Relaxed structures: WMoO6

A uniaxial stress strained WMoO6 along [010]. Positive strain is tensile. Indices refer to the conventional cell of the ordered crystal (Amm2). The atoms and the rest of the lattice relaxed, so that the only stress is the imposed one.

WMoO6 (Amm2), relaxed in PBE (VASP):
{"group": "Amm2", "cell": {"a": 7.449, "b": 5.56, "c": 5.598}, "sites": [["Mo", "2b", 0.5, 0, 0.9254], ["O", "4c", 0.2515, 0, 0.0018], ["O", "4d", 0, 0.2457, 0.2725], ["O", "4e", 0.5, 0.2435, 0.7301], ["W", "2a", 0, 0, 0.0657]]}

WMoO6 (Amm2), relaxed in r2SCAN (VASP):
{"group": "Amm2", "cell": {"a": 7.372, "b": 5.503, "c": 5.554}, "sites": [["Mo", "2b", 0.5, 0, 0.9225], ["O", "4c", 0.2512, 0, 0.0014], ["O", "4d", 0, 0.2459, 0.2743], ["O", "4e", 0.5, 0.2441, 0.7282], ["W", "2a", 0, 0, 0.0697]]}

WMoO6 (Amm2), relaxed in LDA (SIESTA):
{"group": "Amm2", "cell": {"a": 7.402, "b": 5.426, "c": 5.434}, "sites": [["Mo", "2b", 0.5, 0, 0.9326], ["O", "4c", 0.251, 0, 0.002], ["O", "4d", 0, 0.2499, 0.2748], ["O", "4e", 0.5, 0.2494, 0.7274], ["W", "2a", 0, 0, 0.059]]}

WMoO6 (Amm2), -1.5% uniaxial strain along [010], relaxed in PBE (VASP):
{"group": "Amm2", "cell": {"a": 7.468, "b": 5.476, "c": 5.632}, "sites": [["Mo", "2b", 0.5, 0, 0.9287], ["O", "4c", 0.2515, 0, 0.0018], ["O", "4d", 0, 0.2482, 0.2692], ["O", "4e", 0.5, 0.2465, 0.7337], ["W", "2a", 0, 0, 0.062]]}

WMoO6 (Amm2), -1.5% uniaxial strain along [010], relaxed in r2SCAN (VASP):
{"group": "Amm2", "cell": {"a": 7.391, "b": 5.42, "c": 5.592}, "sites": [["Mo", "2b", 0.5, 0, 0.9256], ["O", "4c", 0.2512, 0, 0.0013], ["O", "4d", 0, 0.2485, 0.2709], ["O", "4e", 0.5, 0.2471, 0.7318], ["W", "2a", 0, 0, 0.0663]]}

WMoO6 (Amm2), -1.5% uniaxial strain along [010], relaxed in LDA (SIESTA):
{"group": "Amm2", "cell": {"a": 7.419, "b": 5.344, "c": 5.479}, "sites": [["Mo", "2b", 0.5, 0, 0.936], ["O", "4c", 0.251, 0, 0.002], ["O", "4d", 0, 0.2481, 0.7714], ["O", "4e", 0.5, 0.2481, 0.231], ["W", "2a", 0, 0, 0.0554]]}

WMoO6 (Amm2), +1.5% uniaxial strain along [010], relaxed in PBE (VASP):
{"group": "Amm2", "cell": {"a": 7.427, "b": 5.643, "c": 5.568}, "sites": [["Mo", "2b", 0.5, 0, 0.9218], ["O", "4c", 0.2515, 0, 0.0019], ["O", "4d", 0, 0.243, 0.2761], ["O", "4e", 0.5, 0.2404, 0.7263], ["W", "2a", 0, 0, 0.0697]]}

WMoO6 (Amm2), +1.5% uniaxial strain along [010], relaxed in r2SCAN (VASP):
{"group": "Amm2", "cell": {"a": 7.351, "b": 5.586, "c": 5.521}, "sites": [["Mo", "2b", 0.5, 0, 0.919], ["O", "4c", 0.2513, 0, 0.0014], ["O", "4d", 0, 0.2432, 0.2781], ["O", "4e", 0.5, 0.2409, 0.7242], ["W", "2a", 0, 0, 0.0735]]}

WMoO6 (Amm2), +1.5% uniaxial strain along [010], relaxed in LDA (SIESTA):
{"group": "Amm2", "cell": {"a": 7.384, "b": 5.507, "c": 5.391}, "sites": [["Mo", "2b", 0.5, 0, 0.9292], ["O", "4c", 0.251, 0, 0.002], ["O", "4d", 0, 0.2476, 0.2784], ["O", "4e", 0.5, 0.2467, 0.7235], ["W", "2a", 0, 0, 0.063]]}

WMoO6 (Amm2), +3% uniaxial strain along [010], relaxed in PBE (VASP):
{"group": "Amm2", "cell": {"a": 7.402, "b": 5.726, "c": 5.542}, "sites": [["Mo", "2b", 0.5, 0, 0.9177], ["O", "4c", 0.2515, 0, 0.0019], ["O", "4d", 0, 0.2401, 0.2802], ["O", "4e", 0.5, 0.2371, 0.7219], ["W", "2a", 0, 0, 0.0743]]}

WMoO6 (Amm2), +3% uniaxial strain along [010], relaxed in r2SCAN (VASP):
{"group": "Amm2", "cell": {"a": 7.327, "b": 5.668, "c": 5.491}, "sites": [["Mo", "2b", 0.5, 0, 0.9151], ["O", "4c", 0.2513, 0, 0.0014], ["O", "4d", 0, 0.2402, 0.2823], ["O", "4e", 0.5, 0.2376, 0.7198], ["W", "2a", 0, 0, 0.0778]]}

WMoO6 (Amm2), +3% uniaxial strain along [010], relaxed in LDA (SIESTA):
{"group": "Amm2", "cell": {"a": 7.364, "b": 5.589, "c": 5.351}, "sites": [["Mo", "2b", 0.5, 0, 0.9254], ["O", "4c", 0.251, 0, 0.0019], ["O", "4d", 0, 0.2451, 0.2825], ["O", "4e", 0.5, 0.2438, 0.7192], ["W", "2a", 0, 0, 0.0674]]}

WMoO6 (Amm2), +3% uniaxial strain along [010], other dimensions held, relaxed in PBE (VASP):
{"group": "Amm2", "cell": {"a": 7.449, "b": 5.726, "c": 5.598}, "sites": [["Mo", "2b", 0.5, 0, 0.9207], ["O", "4c", 0.2513, 0, 0.0015], ["O", "4d", 0, 0.24, 0.2755], ["O", "4e", 0.5, 0.2371, 0.7267], ["W", "2a", 0, 0, 0.0718]]}

WMoO6 (Amm2), +3% uniaxial strain along [010], other dimensions held, relaxed in r2SCAN (VASP):
{"group": "Amm2", "cell": {"a": 7.372, "b": 5.668, "c": 5.554}, "sites": [["Mo", "2b", 0.5, 0, 0.9179], ["O", "4c", 0.2511, 0, 0.0012], ["O", "4d", 0, 0.2401, 0.2775], ["O", "4e", 0.5, 0.2376, 0.7247], ["W", "2a", 0, 0, 0.0753]]}

WMoO6 (Amm2), +3% uniaxial strain along [010], other dimensions held, relaxed in LDA (SIESTA):
{"group": "Amm2", "cell": {"a": 7.402, "b": 5.589, "c": 5.434}, "sites": [["Mo", "2b", 0.5, 0, 0.9276], ["O", "4c", 0.2508, 0, 0.0014], ["O", "4d", 0, 0.2448, 0.2779], ["O", "4e", 0.5, 0.2436, 0.724], ["W", "2a", 0, 0, 0.0657]]}
